Relaxed structures: Cd2SnGeO6

Hydrostatic pressure was applied to Cd2SnGeO6. The atoms and the lattice relaxed at each pressure.

Cd2SnGeO6 (R3), at 4 GPa, relaxed in PBE (GPAW):
{"group": "R3", "cell": {"a": 5.435, "c": 13.453}, "sites": [["Cd", "3a", 0, 0, 0.2596], ["Cd", "3a", 0, 0, 0.7616], ["Ge", "3a", 0, 0, 0.0004], ["O", "9b", 0.0095, 0.6034, 0.7435], ["O", "9b", 0.078, 0.3548, 0.5814], ["Sn", "3a", 0, 0, 0.5009]]}

Cd2SnGeO6 (R3), at 8 GPa, relaxed in PBE (GPAW):
{"group": "R3", "cell": {"a": 5.413, "c": 13.252}, "sites": [["Cd", "3a", 0, 0, 0.2468], ["Cd", "3a", 0, 0, 0.7528], ["Ge", "3a", 0, 0, 0.0002], ["O", "9b", 0.0166, 0.4094, 0.7486], ["O", "9b", 0.0759, 0.7265, 0.5856], ["Sn", "3a", 0, 0, 0.5002]]}

Cd2SnGeO6 (R3), at 12 GPa, relaxed in PBE (GPAW):
{"group": "R3", "cell": {"a": 5.387, "c": 13.134}, "sites": [["Cd", "3a", 0, 0, 0.2472], ["Cd", "3a", 0, 0, 0.7528], ["Ge", "3a", 0, 0, 0.0003], ["O", "9b", 0.0165, 0.4094, 0.7486], ["O", "9b", 0.0759, 0.7265, 0.5856], ["Sn", "3a", 0, 0, 0.5002]]}

Cd2SnGeO6 (started in R3), at 16 GPa, relaxed in PBE (GPAW):
{"group": "R-3", "cell": {"a": 5.362, "c": 13.027}, "sites": [["Cd", "6c", 0, 0, 0.2475], ["Ge", "3a", 0, 0, 0], ["O", "18f", 0.0163, 0.4094, 0.7482], ["Sn", "3b", 0, 0, 0.5]]}
